Relaxed structures: Ba2Cu3AgO4

A uniaxial stress strained Ba2Cu3AgO4 along [010]. Positive strain is tensile. Indices refer to the conventional cell of the ordered crystal (C2/m). On the tetragonal axes of the simpler crystal in which Ag and Cu aren't told apart, [010] is of the type <100>. The atoms and the rest of the lattice relaxed, so that the only stress is the imposed one.

Ba2Cu3AgO4 (C2/m), -2% uniaxial strain along [010], relaxed in r2SCAN:
{"group": "C2/m", "cell": {"a": 11.621, "b": 5.561, "c": 5.898, "beta": 117.83}, "sites": [["Ag", "2c", 0, 0, 0.5], ["Ba", "4i", 0.1231, 0.5, 0.8749], ["Cu", "2a", 0, 0, 0], ["Cu", "4f", 0.25, 0.25, 0.5], ["O", "4i", 0.1244, 0, 0.8972], ["O", "4i", 0.1346, 0.5, 0.3965]]}

Ba2Cu3AgO4 (C2/m), -2% uniaxial strain along [010], relaxed in PBEsol:
{"group": "C2/m", "cell": {"a": 11.539, "b": 5.518, "c": 5.822, "beta": 118.05}, "sites": [["Ag", "2c", 0, 0, 0.5], ["Ba", "4i", 0.1229, 0.5, 0.8756], ["Cu", "2a", 0, 0, 0], ["Cu", "4f", 0.25, 0.25, 0.5], ["O", "4i", 0.1254, 0, 0.8978], ["O", "4i", 0.1332, 0.5, 0.3928]]}

Ba2Cu3AgO4 (C2/m), -2% uniaxial strain along [010], relaxed in r2SCAN+rVV10:
{"group": "C2/m", "cell": {"a": 11.606, "b": 5.517, "c": 5.825, "beta": 117.67}, "sites": [["Ag", "2c", 0, 0, 0.5], ["Ba", "4i", 0.1231, 0.5, 0.8764], ["Cu", "2a", 0, 0, 0], ["Cu", "4f", 0.25, 0.25, 0.5], ["O", "4i", 0.1257, 0, 0.8996], ["O", "4i", 0.1337, 0.5, 0.3941]]}

Ba2Cu3AgO4 (C2/m), -1% uniaxial strain along [010], relaxed in r2SCAN:
{"group": "C2/m", "cell": {"a": 11.588, "b": 5.618, "c": 5.885, "beta": 117.89}, "sites": [["Ag", "2c", 0, 0, 0.5], ["Ba", "4i", 0.123, 0.5, 0.875], ["Cu", "2a", 0, 0, 0], ["Cu", "4f", 0.25, 0.25, 0.5], ["O", "4i", 0.1248, 0, 0.8975], ["O", "4i", 0.1357, 0.5, 0.3969]]}

Ba2Cu3AgO4 (C2/m), -1% uniaxial strain along [010], relaxed in PBEsol:
{"group": "C2/m", "cell": {"a": 11.509, "b": 5.575, "c": 5.811, "beta": 118.12}, "sites": [["Ag", "2c", 0, 0, 0.5], ["Ba", "4i", 0.1229, 0.5, 0.8756], ["Cu", "2a", 0, 0, 0], ["Cu", "4f", 0.25, 0.25, 0.5], ["O", "4i", 0.1258, 0, 0.8982], ["O", "4i", 0.1343, 0.5, 0.3935]]}

Ba2Cu3AgO4 (C2/m), -1% uniaxial strain along [010], relaxed in r2SCAN+rVV10:
{"group": "C2/m", "cell": {"a": 11.573, "b": 5.573, "c": 5.815, "beta": 117.72}, "sites": [["Ag", "2c", 0, 0, 0.5], ["Ba", "4i", 0.123, 0.5, 0.8764], ["Cu", "2a", 0, 0, 0], ["Cu", "4f", 0.25, 0.25, 0.5], ["O", "4i", 0.1261, 0, 0.8999], ["O", "4i", 0.1348, 0.5, 0.3947]]}

Ba2Cu3AgO4 (C2/m), +1% uniaxial strain along [010], relaxed in r2SCAN:
{"group": "C2/m", "cell": {"a": 11.525, "b": 5.732, "c": 5.863, "beta": 118.0}, "sites": [["Ag", "2c", 0, 0, 0.5], ["Ba", "4i", 0.123, 0.5, 0.875], ["Cu", "2a", 0, 0, 0], ["Cu", "4f", 0.25, 0.25, 0.5], ["O", "4i", 0.1255, 0, 0.8981], ["O", "4i", 0.138, 0.5, 0.3976]]}

Ba2Cu3AgO4 (C2/m), +1% uniaxial strain along [010], relaxed in PBEsol:
{"group": "C2/m", "cell": {"a": 11.449, "b": 5.687, "c": 5.791, "beta": 118.24}, "sites": [["Ag", "2c", 0, 0, 0.5], ["Ba", "4i", 0.1228, 0.5, 0.8755], ["Cu", "2a", 0, 0, 0], ["Cu", "4f", 0.25, 0.25, 0.5], ["O", "4i", 0.1265, 0, 0.8989], ["O", "4i", 0.1366, 0.5, 0.3946]]}

Ba2Cu3AgO4 (C2/m), +1% uniaxial strain along [010], relaxed in r2SCAN+rVV10:
{"group": "C2/m", "cell": {"a": 11.511, "b": 5.686, "c": 5.794, "beta": 117.84}, "sites": [["Ag", "2c", 0, 0, 0.5], ["Ba", "4i", 0.1229, 0.5, 0.8763], ["Cu", "2a", 0, 0, 0], ["Cu", "4f", 0.25, 0.25, 0.5], ["O", "4i", 0.1268, 0, 0.9004], ["O", "4i", 0.137, 0.5, 0.3962]]}

Ba2Cu3AgO4 (C2/m), +2% uniaxial strain along [010], relaxed in r2SCAN:
{"group": "C2/m", "cell": {"a": 11.497, "b": 5.788, "c": 5.853, "beta": 118.08}, "sites": [["Ag", "2c", 0, 0, 0.5], ["Ba", "4i", 0.123, 0.5, 0.8751], ["Cu", "2a", 0, 0, 0], ["Cu", "4f", 0.25, 0.25, 0.5], ["O", "4i", 0.1259, 0, 0.8985], ["O", "4i", 0.1392, 0.5, 0.3983]]}

Ba2Cu3AgO4 (C2/m), +2% uniaxial strain along [010], relaxed in PBEsol:
{"group": "C2/m", "cell": {"a": 11.419, "b": 5.744, "c": 5.781, "beta": 118.3}, "sites": [["Ag", "2c", 0, 0, 0.5], ["Ba", "4i", 0.1227, 0.5, 0.8754], ["Cu", "2a", 0, 0, 0], ["Cu", "4f", 0.25, 0.25, 0.5], ["O", "4i", 0.1269, 0, 0.8992], ["O", "4i", 0.1378, 0.5, 0.3957]]}

Ba2Cu3AgO4 (C2/m), +2% uniaxial strain along [010], relaxed in r2SCAN+rVV10:
{"group": "C2/m", "cell": {"a": 11.482, "b": 5.742, "c": 5.785, "beta": 117.9}, "sites": [["Ag", "2c", 0, 0, 0.5], ["Ba", "4i", 0.1228, 0.5, 0.8762], ["Cu", "2a", 0, 0, 0], ["Cu", "4f", 0.25, 0.25, 0.5], ["O", "4i", 0.1271, 0, 0.9007], ["O", "4i", 0.1382, 0.5, 0.3968]]}

Ba2Cu3AgO4 (C2/m), +2% uniaxial strain along [010], other dimensions held, relaxed in r2SCAN:
{"group": "C2/m", "cell": {"a": 11.557, "b": 5.788, "c": 5.874, "beta": 117.95}, "sites": [["Ag", "2c", 0, 0, 0.5], ["Ba", "4i", 0.1233, 0.5, 0.8749], ["Cu", "2a", 0, 0, 0], ["Cu", "4f", 0.25, 0.25, 0.5], ["O", "4i", 0.1252, 0, 0.8977], ["O", "4i", 0.1395, 0.5, 0.3983]]}

Ba2Cu3AgO4 (C2/m), +2% uniaxial strain along [010], other dimensions held, relaxed in PBEsol:
{"group": "C2/m", "cell": {"a": 11.48, "b": 5.744, "c": 5.801, "beta": 118.2}, "sites": [["Ag", "2c", 0, 0, 0.5], ["Ba", "4i", 0.123, 0.5, 0.8751], ["Cu", "2a", 0, 0, 0], ["Cu", "4f", 0.25, 0.25, 0.5], ["O", "4i", 0.1262, 0, 0.8985], ["O", "4i", 0.138, 0.5, 0.3954]]}

Ba2Cu3AgO4 (C2/m), +2% uniaxial strain along [010], other dimensions held, relaxed in r2SCAN+rVV10:
{"group": "C2/m", "cell": {"a": 11.54, "b": 5.742, "c": 5.804, "beta": 117.76}, "sites": [["Ag", "2c", 0, 0, 0.5], ["Ba", "4i", 0.1231, 0.5, 0.8759], ["Cu", "2a", 0, 0, 0], ["Cu", "4f", 0.25, 0.25, 0.5], ["O", "4i", 0.1265, 0, 0.8999], ["O", "4i", 0.1385, 0.5, 0.3965]]}
